Relaxed structures: Li3PSeS3

In Li3PSeS3, one Se atom in 8 was replaced by Cl or Br. All runs used one cell of 64 atoms, in which the atoms and the lattice relaxed.

Cl substituting for Se in Li3PSeS3 (Cm), 1 in 8, spin-polarized, relaxed in LDA:
64
Lattice="11.0937 -0.0934 -0.0938 -0.0934 11.0937 0.0938 5.5068 -5.5068 9.8181" pbc="T T T"
P 5.556 0.008 0.019
Li 2.806 2.742 0.041
Li 8.344 2.656 -0.047
P 10.992 5.445 0.019
P 5.449 5.552 0.033
Li 8.258 8.194 0.041
Li 2.73 8.271 0.125
S 1.219 1.166 1.089
S 9.835 9.781 1.089
S 6.789 1.144 1.209
S 9.856 4.211 1.209
S 4.307 4.331 1.215
S 6.67 6.693 1.215
S 1.108 6.701 1.285
S 4.299 9.893 1.285
Li 2.704 -0.08 2.36
Li 8.457 -0.113 2.367
Li 11.113 2.543 2.367
Li 5.6 2.807 2.409
Li 8.194 5.4 2.409
Li 11.081 8.296 2.36
Li 2.641 5.414 2.471
Li 5.586 8.359 2.471
Cl 9.805 1.196 3.591
S 12.621 -1.62 3.653
S 7.111 -1.488 3.738
Se 3.894 1.585 3.675
S 12.488 3.89 3.738
Se 3.887 7.114 3.713
Se 9.415 7.106 3.675
S 6.87 4.131 3.87
P 13.809 -2.809 4.807
P 8.273 -2.715 4.887
Li 11.144 -0.144 4.881
Li 5.525 -0.015 4.943
P 13.715 2.728 4.887
Li 11.015 5.475 4.943
P 8.055 2.946 5.029
Li 5.401 5.6 5.131
S 3.919 -1.556 6.085
S 9.491 -1.581 6.083
S 12.582 1.51 6.083
S 12.556 7.082 6.085
S 6.995 1.614 6.164
S 3.827 3.969 6.174
S 9.387 4.006 6.164
S 7.031 7.173 6.174
Li 11.023 -2.883 7.243
Li 13.883 -0.023 7.243
Li 5.458 -2.814 7.284
Li 8.334 0.069 7.302
Li 10.931 2.667 7.302
Li 13.814 5.543 7.284
Li 5.317 2.672 7.408
Li 8.328 5.683 7.408
S 15.378 -4.377 8.541
Se 12.211 -1.211 8.549
Se 6.656 4.344 8.547
Se 6.671 -1.181 8.602
Se 12.182 4.33 8.602
S 9.879 -4.27 8.717
S 15.27 1.122 8.717
S 9.75 1.25 8.726
P 5.402 5.598 9.85

Br substituting for Se in Li3PSeS3 (Cm), 1 in 8, spin-polarized, relaxed in LDA:
64
Lattice="11.1049 -0.0909 -0.1015 -0.0909 11.1049 0.1015 5.5044 -5.5044 9.8359" pbc="T T T"
P 5.546 0.007 0.008
Li 2.821 2.748 0.023
Li 8.355 2.659 -0.03
P 11.007 5.468 0.008
P 5.457 5.556 0.026
Li 8.266 8.193 0.023
Li 2.733 8.281 0.103
S 1.247 1.148 1.072
S 9.866 9.767 1.072
S 6.774 1.143 1.203
S 9.87 4.24 1.203
S 4.316 4.336 1.209
S 6.678 6.698 1.209
S 1.116 6.72 1.28
S 4.294 9.898 1.28
Li 8.39 -0.205 2.276
Li 11.219 2.624 2.276
Li 2.71 -0.087 2.381
Li 5.604 2.815 2.423
Li 8.199 5.41 2.423
Li 11.101 8.303 2.381
Li 2.65 5.427 2.472
Li 5.587 8.364 2.472
Br 9.793 1.22 3.571
S 12.629 -1.615 3.673
Se 3.89 1.599 3.692
Se 3.887 7.127 3.726
Se 9.415 7.124 3.692
S 7.093 -1.493 3.757
S 12.507 3.921 3.757
S 6.879 4.135 3.881
P 13.824 -2.81 4.815
P 8.263 -2.718 4.9
P 13.732 2.751 4.9
Li 11.211 -0.197 4.995
Li 5.531 0.004 4.969
Li 11.01 5.483 4.969
P 8.061 2.952 5.053
Li 5.411 5.603 5.128
S 3.922 -1.558 6.1
S 9.475 -1.593 6.113
S 12.607 1.539 6.113
S 12.572 7.092 6.1
S 6.984 1.636 6.198
S 3.834 3.994 6.187
S 9.378 4.03 6.198
S 7.02 7.18 6.187
Li 11.034 -2.887 7.254
Li 5.458 -2.813 7.31
Li 13.901 -0.02 7.254
Li 8.326 0.081 7.313
Li 10.933 2.688 7.313
Li 13.827 5.556 7.31
Li 5.309 2.694 7.425
Li 8.32 5.705 7.425
S 15.383 -4.369 8.567
Se 6.669 -1.168 8.624
Se 12.219 -1.205 8.56
Se 12.182 4.345 8.624
Se 6.654 4.36 8.553
S 9.875 -4.267 8.719
S 15.281 1.139 8.719
S 9.759 1.255 8.732
P 5.408 5.606 9.868
